Computed properties of CaLaZnCu (P3m1)

CaLaZnCu was derived from CaLaIrCu (P3m1) by replacing Ir by Zn.

We optimised the atoms and lattice with plane-wave r2SCAN in our DFT code, keeping the symmetry. For comparison we relaxed it with the hybrid HSE06 (our DFT code).

Computing times, on virtual CPUs of a shared AMD EPYC server
Method | k-points | One run
r2SCAN (our DFT code) | 9×9×7 | 56 s on 1 CPU
r2SCAN+SOC (our DFT code) | 9×9×7 | 78 s on 1 CPU
HSE06 (our DFT code) | 7×7×6 | 34 s on 4 CPUs
HSE03+SOC (our DFT code) | 7×7×6 | 2.3 min on 12 CPUs
One run is the wall time to compute the 4-atom cell from scratch, at fixed geometry with those k-points, plus any analysis of its bands, orbitals and charges, which differs between methods.

The plasma energy is the unscreened one, from the bands' slopes on the Fermi surface, which was sampled on a fine grid of its own, and not on the k-mesh. It is not the plasmon's energy, which is shifted by transitions between bands. Among metals that have been measured, Drude fits to optical data mostly come within 10% of such values for simple and noble metals. They are up to about 40% lower for transition metals and their compounds, and lower still for strongly correlated ones. The mean over directions is a root mean square, and can be far from the value in any one direction: here the values in the basal plane and along c differ by a factor of up to 1.6. The resistivity is only the part that phonons cause in a perfect, ordered crystal, by the Boltzmann equation with harmonic phonons and no thermal expansion. In tests, half of 74 compounds measured 1.1 to 2 times r2SCAN's value, or 1.2 to 2.1 times PBEsol's, in part from their defects. A quarter measured more, carbides often several times as much, and a few about a third less than was computed. The mean over directions is the inverse of the mean conductivity, and is near a polycrystal's value. HSE06 tends to make a metal's bands too wide and its moments too large, so a GGA is often nearer to measurement.

{"space_group": "P3m1 (No. 156)", "abc_angstrom": [5.115, 5.115, 4.632], "angles": [90, 90, 120], "sites": [["Ca", "1b", 0.3333, 0.6667, 0.9842], ["Cu", "1a", 0, 0, 0.7374], ["La", "1c", 0.6667, 0.3333, 0.5088], ["Zn", "1a", 0, 0, 0.2318]]}

At 0 K, r2SCAN finds no imaginary vibration in a supercell of 72 atoms.

Formation energy (eV/atom): r2SCAN gives −0.132, HSE06 gives −0.115
Volume per atom (Å³): r2SCAN gives 26.23, HSE06 gives 27.14
Resistivity from phonons at 300 K (mean over directions), in μΩ cm: r2SCAN gives 79.3
Drude plasma energy (mean over directions), in eV: r2SCAN gives 2.27

It has no band gap in r2SCAN. It has none in HSE06 or HSE03+SOC either. LDA in the program GPAW disagrees on the volume per atom, giving 24.29 Å³.